Trigonal MgYInSiO6 from first principles

This crystal was built from MgY2SiO6 (R-3; itself made from LaAlO3 by substitution) by replacing 50% of the Y by In in an ordered pattern.

How was it computed?
Our DFT code relaxed the cell in HSE06, with our DFT code's soft PAW datasets, plane waves to 420 eV, Gaussian smearing of 0.02 eV. A copy was also relaxed with r2SCAN (our DFT code) and the machine-learned potential SevenNet-l3i5+D3(BJ).

Computing times, on virtual CPUs of a shared AMD EPYC server
Method | k-points | One run
HSE06 (our DFT code) | 6×6×6 | 1.8 min on 2 CPUs
r2SCAN (our DFT code) | 6×6×6 | 44 s on 1 CPU
r2SCAN+rVV10 (VASP) | 6×6×6 | not given
MGGAC (VASP) | 6×6×6 | not given
PBE0 (our DFT code) | 3×3×3 | 31 s on 1 CPU
HSE06+BSE (VASP) | 6×6×6 | not given
SevenNet-l3i5+D3(BJ) | n/a | under 1 s on 1 CPU
One run is the wall time to compute the 10-atom cell from scratch, at fixed geometry with those k-points, plus any analysis of its bands, orbitals and charges, which differs between methods. Semilocal runs correct the energies, forces and stresses of PBE0 (our DFT code) for a coarse k-mesh, and a single run's time leaves them out. The time of a method with +BSE in its name includes its semilocal bands and screening, but not the run whose gap it borrows.

Where are the atoms?
data_MgYInSiO6
_symmetry_space_group_name_H-M 'R3'
_symmetry_Int_Tables_number 146
_cell_length_a 5.243
_cell_length_b 5.243
_cell_length_c 12.936
_cell_angle_alpha 90
_cell_angle_beta 90
_cell_angle_gamma 120
loop_
_atom_site_label
_atom_site_fract_x
_atom_site_fract_y
_atom_site_fract_z
O1 0.0759 0.3567 0.093
O2 0.0344 0.6044 0.2526
Mg1 0 0 0.9973
Si1 0 0 0.5022
In1 0 0 0.7251
Y1 0 0 0.2387

What does the calculation predict?
Band gap (eV): HSE06 gives 4.37, r2SCAN gives 3.22
Formation energy (eV/atom): HSE06 gives −2.688, r2SCAN gives −2.860, SevenNet-l3i5+D3(BJ) gives −2.677
Volume per atom (Å³): HSE06 gives 10.26, r2SCAN gives 10.25, SevenNet-l3i5+D3(BJ) gives 10.41
Bulk modulus (GPa): SevenNet-l3i5+D3(BJ) gives 146

In HSE06 the gap is indirect. Excitons were added by the Bethe-Salpeter equation (HSE06+BSE, in VASP), on r2SCAN bands moved rigidly to the gap of HSE06. The equation's k-mesh and limited bands can put its refractive index 5% off, or 10% near the absorption edge. HSE06's gap is often 1 to 3 eV too narrow in a wide-gap crystal, and about 1 eV in a thin film, which puts the excitons too low by as much, and an index up to 15% too high. In HSE06+BSE, the mean refractive index at 589 nm is 2.01.

What is known of its stability?
At 0 K, HSE06 finds no imaginary vibration at the zone centre. Its HSE06 energy of mixing from MgY2SiO6 and MgIn2SiO6 in the R-3 structure is +13 meV/atom.